HfRuN (P3m1)

This crystal was modelled from HfMoN (P3m1; itself made from Ta2N by substitution) by replacing Mo by Ru.

The DFT code relaxed the cell in PBEsol, with the DFT code's soft PAW datasets, plane waves to 420 eV, Gaussian smearing of 0.1 eV. A copy was also relaxed with the machine-learned potential MACE-MPA-0.

Computing times, on virtual CPUs of a shared Intel Xeon (Granite Rapids) server
Method | k-points | One run
PBEsol | 14×14×8 | 69 s on 1 CPU
r2SCAN | 14×14×8 | 70 s on 1 CPU
MACE-MPA-0 | n/a | under 1 s on 1 CPU
One run is the wall time to compute the 3-atom cell from scratch, at fixed geometry with those k-points, plus any analysis of its bands, orbitals and charges, which differs between methods.

A machine-learned potential finds that this structure, once disturbed, distorts and gains at least 15 meV per atom. The plasma energy is the unscreened one, from the bands' slopes on the Fermi surface, which was sampled on a fine grid of its own, and not on the k-mesh. It is not the plasmon's energy, which is shifted by transitions between bands. Among metals that have been measured, Drude fits to optical data mostly come within 10% of such values for simple and noble metals. They are up to about 40% lower for transition metals and their compounds, and lower still for strongly correlated ones. The mean over directions is a root mean square. Spin-orbit coupling can matter with Hf: in tests on metals with 5d elements, it lowered the plasma energy by 5% typically and 17% at most. The product ρλ of resistivity and mean free path follows from the Fermi surface alone, which was sampled on a fine grid of its own, and not on the k-mesh. It assumes one mean free path λ for all electrons, and gives neither ρ nor λ by itself. The smaller it is, the less resistivity a thin film's or wire's surfaces add. As a guide to real films it is rough: among metals that have been measured, fits to resistivity against thickness match it for some, and are larger for most, at times tenfold. The mean over directions is a harmonic one, and can be far from the value in any one direction: here the values in the basal plane and along c differ by a factor of up to 2.0. Spin-orbit coupling can matter with Hf: in tests on W and Pt, it raised ρλ by 10 to 25%.

The crystal is trigonal, P3m1 (No. 156), with a = 3.214 Å, c = 4.403 Å. Its sites are N 1a (0, 0, 0.990); Ru 1c (2/3, 1/3, 0.764); Hf 1b (1/3, 2/3, 0.246).

At 0 K, PBEsol finds no imaginary vibration at the zone centre.

Method | Formation energy (eV/atom) | Volume per atom (Å³) | Drude plasma energy (mean over directions), in eV | Resistivity times mean free path, ρλ (mean over directions), in 10⁻¹⁶ Ω m²
PBEsol | −0.563 | 13.13 | 4.57 | 9.4
MACE-MPA-0 | −0.599 | 13.27 | n/a | n/a

It has no band gap in PBEsol, and the states at the Fermi level are mainly Ru d and Hf d.